Monoclinic Sn2Pb3SeTe4 from first principles

Sn2Pb3SeTe4 was derived from Sn2Ge3SeTe4 (Cm; itself made from GeTe by substitution) by replacing Ge by Pb.

How was it computed?
Structure relaxed by PBEsol in the program VASP. Also run on that structure: the hybrid HSE06@PBE (GPAW). Relaxed separately: the machine-learned potential PET-MAD-S 1.6.

Computing times, on virtual CPUs of a shared server
Method | k-points | One run
PBEsol (VASP) | 5×4×5 | not given
MS2 (GPAW) | 5×4×5 | 20 min on 8 CPUs
HSE06@PBE (GPAW) | 3×2×3 | 5.2 min on 4 CPUs
PET-MAD-S 1.6 | n/a | under 1 s on 1 CPU
One run is the wall time to compute the 10-atom cell from scratch, at fixed geometry with those k-points, plus any analysis of its bands, orbitals and charges, which differs between methods.

Spin-orbit coupling is left out of the properties listed below, though the crystal holds Pb and Te.

Where are the atoms?
data_Sn2Pb3SeTe4
_symmetry_space_group_name_H-M 'Cm'
_symmetry_Int_Tables_number 8
_cell_length_a 23.167
_cell_length_b 4.458
_cell_length_c 6.34
_cell_angle_alpha 90
_cell_angle_beta 105.63
_cell_angle_gamma 90
loop_
_atom_site_label
_atom_site_fract_x
_atom_site_fract_y
_atom_site_fract_z
Pb1 0.3947 0 0.3862
Pb2 0.5985 0 0.6069
Pb3 0.8052 0 0.8138
Se1 0.3999 0 0.919
Sn1 0.9911 0 0.9999
Sn2 0.1925 0 0.1972
Te1 0.2006 0 0.717
Te2 0.591 0 0.1048
Te3 0.7898 0 0.3039
Te4 0.9949 0 0.5143

What does the calculation predict?
Property | PBEsol | HSE06@PBE | PET-MAD-S 1.6
Band gap (eV) | 0.19 | 0.48 | n/a
Formation energy (eV/atom) | −0.361 | n/a | −0.448
Volume per atom (Å³) | 31.53 | n/a | 33.27

The PBEsol gap is so narrow that the bands may be crossed or inverted.

What is known of its stability?
At 0 K, PET-MAD-S 1.6 finds almost no stiffness against one strain.